Relaxed structures: Ga2AsBr

Biaxial strain was applied to Ga2AsBr in the (0001) plane. Positive strain is tensile. Indices refer to the conventional cell of the ordered crystal (R3m). The atoms and the rest of the lattice relaxed, so that the only stress is the imposed one.

Ga2AsBr (R3m), -1% biaxial strain in the (0001) plane, relaxed in rev-vdW-DF2 (VASP):
{"group": "R3m", "cell": {"a": 4.004, "c": 24.1}, "sites": [["As", "3a", 0, 0, 0.7589], ["Br", "3a", 0, 0, 0.2249], ["Ga", "3a", 0, 0, 0.0625], ["Ga", "3a", 0, 0, 0.9537]]}

Ga2AsBr (R3m), -0.5% biaxial strain in the (0001) plane, relaxed in rev-vdW-DF2 (VASP):
{"group": "R3m", "cell": {"a": 4.024, "c": 24.024}, "sites": [["As", "3a", 0, 0, 0.2414], ["Br", "3a", 0, 0, 0.7749], ["Ga", "3a", 0, 0, 0.0465], ["Ga", "3a", 0, 0, 0.9373]]}

Ga2AsBr (R3m), +0.5% biaxial strain in the (0001) plane, relaxed in rev-vdW-DF2 (VASP):
{"group": "R3m", "cell": {"a": 4.065, "c": 23.857}, "sites": [["As", "3a", 0, 0, 0.2417], ["Br", "3a", 0, 0, 0.7745], ["Ga", "3a", 0, 0, 0.0468], ["Ga", "3a", 0, 0, 0.9369]]}

Ga2AsBr (R3m), +1% biaxial strain in the (0001) plane, relaxed in rev-vdW-DF2 (VASP):
{"group": "R3m", "cell": {"a": 4.085, "c": 23.769}, "sites": [["As", "3a", 0, 0, 0.7581], ["Br", "3a", 0, 0, 0.2257], ["Ga", "3a", 0, 0, 0.0633], ["Ga", "3a", 0, 0, 0.9529]]}

Ga2AsBr (R3m), +1% biaxial strain in the (0001) plane, other dimensions held, relaxed in rev-vdW-DF2 (VASP):
{"group": "R3m", "cell": {"a": 4.085, "c": 23.943}, "sites": [["As", "3a", 0, 0, 0.7577], ["Br", "3a", 0, 0, 0.2261], ["Ga", "3a", 0, 0, 0.063], ["Ga", "3a", 0, 0, 0.9532]]}
